Relaxed structures: W2Si3C5

A uniaxial stress strained W2Si3C5 along [0001]. Positive strain is tensile. Indices refer to the conventional cell of the ordered crystal (R3m). The atoms and the rest of the lattice relaxed, so that the only stress is the imposed one.

W2Si3C5 (R3m), -2% uniaxial strain along [0001], relaxed in PBEsol (VASP):
{"group": "R3m", "cell": {"a": 3.114, "c": 39.82}, "sites": [["C", "3a", 0, 0, 0.002], ["C", "3a", 0, 0, 0.1986], ["C", "3a", 0, 0, 0.3974], ["C", "3a", 0, 0, 0.6067], ["C", "3a", 0, 0, 0.7923], ["Si", "3a", 0, 0, 0.3499], ["Si", "3a", 0, 0, 0.7452], ["Si", "3a", 0, 0, 0.9545], ["W", "3a", 0, 0, 0.1489], ["W", "3a", 0, 0, 0.5545]]}

W2Si3C5 (R3m), -1% uniaxial strain along [0001], relaxed in PBEsol (VASP):
{"group": "R3m", "cell": {"a": 3.105, "c": 40.226}, "sites": [["C", "3a", 0, 0, 0.002], ["C", "3a", 0, 0, 0.1985], ["C", "3a", 0, 0, 0.3973], ["C", "3a", 0, 0, 0.6066], ["C", "3a", 0, 0, 0.7921], ["Si", "3a", 0, 0, 0.35], ["Si", "3a", 0, 0, 0.7452], ["Si", "3a", 0, 0, 0.9547], ["W", "3a", 0, 0, 0.149], ["W", "3a", 0, 0, 0.5547]]}

W2Si3C5 (R3m), +1% uniaxial strain along [0001], relaxed in PBEsol (VASP):
{"group": "R3m", "cell": {"a": 3.09, "c": 41.039}, "sites": [["C", "3a", 0, 0, 0.0019], ["C", "3a", 0, 0, 0.1984], ["C", "3a", 0, 0, 0.3971], ["C", "3a", 0, 0, 0.6065], ["C", "3a", 0, 0, 0.7917], ["Si", "3a", 0, 0, 0.3502], ["Si", "3a", 0, 0, 0.7452], ["Si", "3a", 0, 0, 0.9549], ["W", "3a", 0, 0, 0.1492], ["W", "3a", 0, 0, 0.555]]}

W2Si3C5 (R3m), +2% uniaxial strain along [0001], relaxed in PBEsol (VASP):
{"group": "R3m", "cell": {"a": 3.083, "c": 41.445}, "sites": [["C", "3a", 0, 0, 0.0018], ["C", "3a", 0, 0, 0.1984], ["C", "3a", 0, 0, 0.397], ["C", "3a", 0, 0, 0.6064], ["C", "3a", 0, 0, 0.7915], ["Si", "3a", 0, 0, 0.3502], ["Si", "3a", 0, 0, 0.7452], ["Si", "3a", 0, 0, 0.955], ["W", "3a", 0, 0, 0.1493], ["W", "3a", 0, 0, 0.5551]]}

W2Si3C5 (R3m), +2% uniaxial strain along [0001], other dimensions held, relaxed in PBEsol (VASP):
{"group": "R3m", "cell": {"a": 3.096, "c": 41.445}, "sites": [["C", "3a", 0, 0, 0.2083], ["C", "3a", 0, 0, 0.3936], ["C", "3a", 0, 0, 0.6029], ["C", "3a", 0, 0, 0.8016], ["C", "3a", 0, 0, 0.9982], ["Si", "3a", 0, 0, 0.0451], ["Si", "3a", 0, 0, 0.2547], ["Si", "3a", 0, 0, 0.6498], ["W", "3a", 0, 0, 0.445], ["W", "3a", 0, 0, 0.8508]]}
